Relaxed structures: Co5Ni2Si2Ge2

In Co5Ni2Si2Ge2, every Co atom was replaced by Ru, Pd or Ir. Each began in the structure of Co5Ni2Si2Ge2, and the atoms and the lattice relaxed within its symmetry.

Co5Ni2Si2Ge2 (P3m1), spin-polarized, unstable to distortion according to a learned potential, relaxed in LDA (SIESTA):
{"group": "P3m1", "cell": {"a": 3.827, "c": 9.652}, "sites": [["Co", "1a", 0, 0, 0.52], ["Co", "1b", "1/3", "2/3", 0.3715], ["Co", "1b", "1/3", "2/3", 0.8725], ["Co", "1c", "2/3", "1/3", 0.2364], ["Co", "1c", "2/3", "1/3", 0.7415], ["Ge", "1c", "2/3", "1/3", 0.4851], ["Ge", "1c", "2/3", "1/3", 0.9927], ["Ni", "1b", "1/3", "2/3", 0.1211], ["Ni", "1b", "1/3", "2/3", 0.6287], ["Si", "1a", 0, 0, 0.2612], ["Si", "1a", 0, 0, 0.7693]]}

Ru5Ni2Si2Ge2 (P3m1), relaxed in LDA (SIESTA):
{"group": "P3m1", "cell": {"a": 4.055, "c": 10.163}, "sites": [["Ge", "1c", "2/3", "1/3", 0.4763], ["Ge", "1c", "2/3", "1/3", 0.9833], ["Ni", "1b", "1/3", "2/3", 0.1178], ["Ni", "1b", "1/3", "2/3", 0.6301], ["Ru", "1a", 0, 0, 0.542], ["Ru", "1b", "1/3", "2/3", 0.3726], ["Ru", "1b", "1/3", "2/3", 0.875], ["Ru", "1c", "2/3", "1/3", 0.2184], ["Ru", "1c", "2/3", "1/3", 0.7289], ["Si", "1a", 0, 0, 0.2728], ["Si", "1a", 0, 0, 0.7829]]}

Pd5Ni2Si2Ge2 (P3m1), relaxed in PBEsol (VASP):
{"group": "P3m1", "cell": {"a": 3.939, "c": 11.873}, "sites": [["Ge", "1c", "2/3", "1/3", 0.0041], ["Ge", "1c", "2/3", "1/3", 0.4614], ["Ni", "1b", "1/3", "2/3", 0.1246], ["Ni", "1b", "1/3", "2/3", 0.662], ["Pd", "1a", 0, 0, 0.5314], ["Pd", "1b", "1/3", "2/3", 0.3761], ["Pd", "1b", "1/3", "2/3", 0.9093], ["Pd", "1c", "2/3", "1/3", 0.2429], ["Pd", "1c", "2/3", "1/3", 0.7791], ["Si", "1a", 0, 0, 0.1791], ["Si", "1a", 0, 0, 0.73]]}

Pd5Ni2Si2Ge2 (P3m1), relaxed in LDA (SIESTA):
{"group": "P3m1", "cell": {"a": 3.925, "c": 11.671}, "sites": [["Ge", "1c", "2/3", "1/3", 0.0041], ["Ge", "1c", "2/3", "1/3", 0.4641], ["Ni", "1b", "1/3", "2/3", 0.1245], ["Ni", "1b", "1/3", "2/3", 0.6603], ["Pd", "1a", 0, 0, 0.532], ["Pd", "1b", "1/3", "2/3", 0.3753], ["Pd", "1b", "1/3", "2/3", 0.9069], ["Pd", "1c", "2/3", "1/3", 0.2436], ["Pd", "1c", "2/3", "1/3", 0.7771], ["Si", "1a", 0, 0, 0.18], ["Si", "1a", 0, 0, 0.7319]]}

Ir5Ni2Si2Ge2 (P3m1), unstable to distortion according to a learned potential, relaxed in LDA (SIESTA):
{"group": "P3m1", "cell": {"a": 4.057, "c": 10.494}, "sites": [["Ge", "1c", "2/3", "1/3", 0.4746], ["Ge", "1c", "2/3", "1/3", 0.9939], ["Ir", "1a", 0, 0, 0.5548], ["Ir", "1b", "1/3", "2/3", 0.3844], ["Ir", "1b", "1/3", "2/3", 0.874], ["Ir", "1c", "2/3", "1/3", 0.2339], ["Ir", "1c", "2/3", "1/3", 0.7198], ["Ni", "1b", "1/3", "2/3", 0.1187], ["Ni", "1b", "1/3", "2/3", 0.6313], ["Si", "1a", 0, 0, 0.2226], ["Si", "1a", 0, 0, 0.792]]}

Ru5Ni2Si2Ge2 (P3m1), held on the lattice of Co5Ni2Si2Ge2, relaxed in r2SCAN (VASP):
{"group": "P3m1", "cell": {"a": 3.862, "c": 9.94}, "sites": [["Ge", "1c", "2/3", "1/3", 0.4721], ["Ge", "1c", "2/3", "1/3", 0.9817], ["Ni", "1b", "1/3", "2/3", 0.1158], ["Ni", "1b", "1/3", "2/3", 0.6306], ["Ru", "1a", 0, 0, 0.5443], ["Ru", "1b", "1/3", "2/3", 0.3722], ["Ru", "1b", "1/3", "2/3", 0.8789], ["Ru", "1c", "2/3", "1/3", 0.2139], ["Ru", "1c", "2/3", "1/3", 0.7255], ["Si", "1a", 0, 0, 0.2736], ["Si", "1a", 0, 0, 0.7915]]}

Ru5Ni2Si2Ge2 (P3m1), held on the lattice of Co5Ni2Si2Ge2, relaxed in PBEsol (VASP):
{"group": "P3m1", "cell": {"a": 3.848, "c": 9.717}, "sites": [["Ge", "1c", "2/3", "1/3", 0.4712], ["Ge", "1c", "2/3", "1/3", 0.9812], ["Ni", "1b", "1/3", "2/3", 0.1165], ["Ni", "1b", "1/3", "2/3", 0.6298], ["Ru", "1a", 0, 0, 0.5455], ["Ru", "1b", "1/3", "2/3", 0.3725], ["Ru", "1b", "1/3", "2/3", 0.8783], ["Ru", "1c", "2/3", "1/3", 0.2153], ["Ru", "1c", "2/3", "1/3", 0.7248], ["Si", "1a", 0, 0, 0.2696], ["Si", "1a", 0, 0, 0.7953]]}

Ru5Ni2Si2Ge2 (P3m1), held on the lattice of Co5Ni2Si2Ge2, relaxed in LDA (SIESTA):
{"group": "P3m1", "cell": {"a": 3.827, "c": 9.651}, "sites": [["Ge", "1c", "2/3", "1/3", 0.471], ["Ge", "1c", "2/3", "1/3", 0.9816], ["Ni", "1b", "1/3", "2/3", 0.1167], ["Ni", "1b", "1/3", "2/3", 0.6298], ["Ru", "1a", 0, 0, 0.5465], ["Ru", "1b", "1/3", "2/3", 0.3725], ["Ru", "1b", "1/3", "2/3", 0.8782], ["Ru", "1c", "2/3", "1/3", 0.2157], ["Ru", "1c", "2/3", "1/3", 0.7246], ["Si", "1a", 0, 0, 0.2674], ["Si", "1a", 0, 0, 0.796]]}
